Relaxed structures: Pt2Se3Te

One point defect at a time was put into Pt2Se3Te: Se vacancy (site 3 of 3); Te vacancy. The perfect cell has 24 atoms. Its lattice was held, and the atoms relaxed.

Pt2Se3Te (P2/m), relaxed in r2SCAN+rVV10 (our DFT code):
{"group": "P2/m", "cell": {"a": 6.599, "b": 3.813, "c": 10.518, "beta": 90.77}, "sites": [["Pt", "2m", 0.0007, 0, 0.7394], ["Pt", "2n", 0.4921, 0.5, 0.2614], ["Se", "2m", 0.327, 0, 0.1426], ["Se", "2m", 0.3335, 0, 0.6213], ["Se", "2n", 0.1631, 0.5, 0.3875], ["Te", "2n", 0.1742, 0.5, 0.8763]]}

Pt2Se3Te (P2/m), relaxed in rVV10 (our DFT code):
{"group": "P2/m", "cell": {"a": 6.757, "b": 3.905, "c": 10.473, "beta": 90.95}, "sites": [["Pt", "2m", 0.0012, 0, 0.7404], ["Pt", "2n", 0.4918, 0.5, 0.2604], ["Se", "2m", 0.326, 0, 0.1391], ["Se", "2m", 0.3333, 0, 0.6192], ["Se", "2n", 0.1633, 0.5, 0.3892], ["Te", "2n", 0.1754, 0.5, 0.8798]]}

Pt2Se3Te (P2/m), relaxed in optB88-vdW (CP2K):
{"group": "P2/m", "cell": {"a": 6.699, "b": 3.872, "c": 10.752, "beta": 91.0}, "sites": [["Pt", "2m", 0.0016, 0, 0.7367], ["Pt", "2n", 0.4906, 0.5, 0.2641], ["Se", "2m", 0.3249, 0, 0.1452], ["Se", "2m", 0.3339, 0, 0.6187], ["Se", "2n", 0.1624, 0.5, 0.3893], ["Te", "2n", 0.1763, 0.5, 0.876]]}

A neutral Se vacancy (site 3 of 3) in Pt2Se3Te (P2/m), 24-atom cell, relaxed in r2SCAN+rVV10 (our DFT code):
23
Lattice="-6.5992 3.8128 -0.0437 6.5992 3.8128 0.0437 -0.0725 -3.8128 -10.5179" pbc="T T T"
Te 1.088 -1.939 -9.163
Se 4.34 0 -9.219
Te 1.088 1.939 -9.163
Se -2.251 0 -9
Pt -3.262 1.954 -7.875
Pt -0.176 3.813 -7.876
Pt -0.053 0 -7.781
Pt 3.337 1.858 -7.831
Se 2.19 0 -6.562
Se -1.15 1.931 -6.492
Se 5.449 1.882 -6.448
Se -5.531 1.89 -4.08
Se -2.228 0 -3.973
Se 1.068 1.923 -4.036
Se -2.211 3.813 -3.947
Pt -0.008 0 -2.715
Pt -3.36 1.907 -2.726
Pt 3.239 1.906 -2.682
Pt -0.008 3.813 -2.682
Se -4.447 3.813 -1.492
Se 2.163 3.813 -1.43
Te -1.153 1.885 -1.272
Te -1.153 5.74 -1.272

A neutral Se vacancy (site 3 of 3) in Pt2Se3Te (P2/m), 24-atom cell, relaxed in rVV10 (our DFT code):
23
Lattice="-6.7569 3.9047 -0.0534 6.7569 3.9047 0.0534 -0.0901 -3.9047 -10.4724" pbc="T T T"
Se 4.437 0 -9.191
Te 1.11 -1.988 -9.129
Te 1.11 1.988 -9.129
Se -2.321 0 -8.968
Pt 3.4 1.912 -7.77
Pt -3.357 1.993 -7.823
Pt -0.175 3.905 -7.823
Pt -0.064 0 -7.733
Se 2.23 0 -6.489
Se 5.568 1.925 -6.375
Se -1.189 1.979 -6.428
Se -5.666 1.942 -4.109
Se 1.091 1.963 -4.055
Se -2.285 0 -4
Se -2.27 3.905 -3.975
Pt -0.015 0 -2.713
Pt -3.447 1.953 -2.732
Pt 3.31 1.952 -2.679
Pt -0.013 3.905 -2.69
Se -4.561 3.905 -1.475
Se 2.206 3.905 -1.405
Te -1.191 1.933 -1.255
Te -1.191 5.876 -1.255

A neutral Se vacancy (site 3 of 3) in Pt2Se3Te (P2/m), 24-atom cell, relaxed in optB88-vdW (CP2K):
23
Lattice="-6.6987 3.8718 -0.0579 6.6987 3.8718 0.0579 -0.0948 -3.8718 -10.7519" pbc="T T T"
Te 1.106 -1.969 -9.359
Se 4.402 0 -9.367
Te 1.106 1.969 -9.359
Se -2.286 0 -9.172
Pt 3.384 1.892 -7.955
Pt -3.314 1.98 -8.013
Pt -0.178 3.872 -8.009
Pt -0.058 0 -7.919
Se 2.212 0 -6.666
Se 5.531 1.914 -6.552
Se -1.168 1.957 -6.61
Se -5.63 1.924 -4.207
Se -2.276 0 -4.098
Se 1.068 1.948 -4.149
Se -2.259 3.872 -4.072
Pt -0.025 0 -2.811
Pt -3.432 1.936 -2.828
Pt 3.267 1.936 -2.77
Pt -0.022 3.872 -2.781
Se -4.536 3.872 -1.569
Se 2.176 3.872 -1.492
Te -1.191 1.916 -1.312
Te -1.191 5.827 -1.312

A neutral Te vacancy in Pt2Se3Te (P2/m), 24-atom cell, relaxed in r2SCAN+rVV10 (our DFT code):
23
Lattice="-6.5992 3.8128 -0.0437 6.5992 3.8128 0.0437 -0.0725 -3.8128 -10.5179" pbc="T T T"
Te 1.046 1.906 -9.199
Se -2.224 0.011 -9.031
Se 4.375 -0.011 -8.987
Pt -3.291 1.906 -7.758
Pt 3.282 1.906 -7.763
Pt -0.079 -0.002 -7.739
Pt -0.079 3.815 -7.739
Se 2.128 -0.036 -6.58
Se 2.128 3.849 -6.58
Se 5.492 1.906 -6.455
Se -1.115 1.906 -6.416
Se -5.517 1.906 -4.097
Se 1.022 1.906 -4.084
Se -2.214 0.031 -3.993
Se -2.214 3.781 -3.993
Pt 3.237 1.906 -2.758
Pt -0.012 0.001 -2.739
Pt -3.353 1.906 -2.731
Pt -0.012 3.812 -2.739
Se -4.447 3.837 -1.518
Se 2.153 3.788 -1.474
Te -1.118 1.906 -1.269
Te -1.156 5.719 -1.327

A neutral Te vacancy in Pt2Se3Te (P2/m), 24-atom cell, relaxed in rVV10 (our DFT code):
23
Lattice="-6.7569 3.9047 -0.0534 6.7569 3.9047 0.0534 -0.0901 -3.9047 -10.4724" pbc="T T T"
Te 1.063 1.952 -9.203
Se -2.285 0.014 -9.044
Se 4.472 -0.014 -8.991
Pt -3.388 1.952 -7.757
Pt 3.352 1.952 -7.751
Pt -0.085 -0.009 -7.737
Pt -0.085 3.914 -7.737
Se 2.163 -0.045 -6.55
Se 2.163 3.95 -6.55
Se -1.152 1.952 -6.37
Se 5.619 1.952 -6.424
Se -5.654 1.952 -4.097
Se 1.039 1.952 -4.07
Se -2.27 0.034 -3.988
Se -2.27 3.871 -3.988
Pt -0.018 0.002 -2.705
Pt -3.437 1.952 -2.705
Pt 3.308 1.952 -2.716
Pt -0.018 3.903 -2.705
Se -4.56 3.925 -1.469
Se 2.196 3.884 -1.415
Te -1.19 5.857 -1.278
Te -1.153 1.952 -1.213

A neutral Te vacancy in Pt2Se3Te (P2/m), 24-atom cell, relaxed in optB88-vdW (CP2K):
23
Lattice="-6.6987 3.8718 -0.0579 6.6987 3.8718 0.0579 -0.0948 -3.8718 -10.7519" pbc="T T T"
Te 1.064 1.936 -9.41
Se -2.263 0.008 -9.223
Se 4.435 -0.008 -9.165
Pt -0.085 -0.01 -7.9
Pt -3.356 1.936 -7.929
Pt 3.327 1.936 -7.909
Pt -0.085 3.882 -7.9
Se 2.15 -0.038 -6.701
Se 2.15 3.91 -6.701
Se -1.136 1.936 -6.551
Se 5.563 1.936 -6.572
Se -5.614 1.936 -4.208
Se 1.027 1.936 -4.18
Se -2.257 0.032 -4.102
Se -2.257 3.84 -4.102
Pt -0.022 0.002 -2.818
Pt -3.42 1.936 -2.816
Pt 3.27 1.936 -2.826
Pt -0.022 3.87 -2.818
Se -4.53 3.895 -1.577
Se 2.169 3.849 -1.519
Te -1.188 5.808 -1.352
Te -1.151 1.936 -1.292
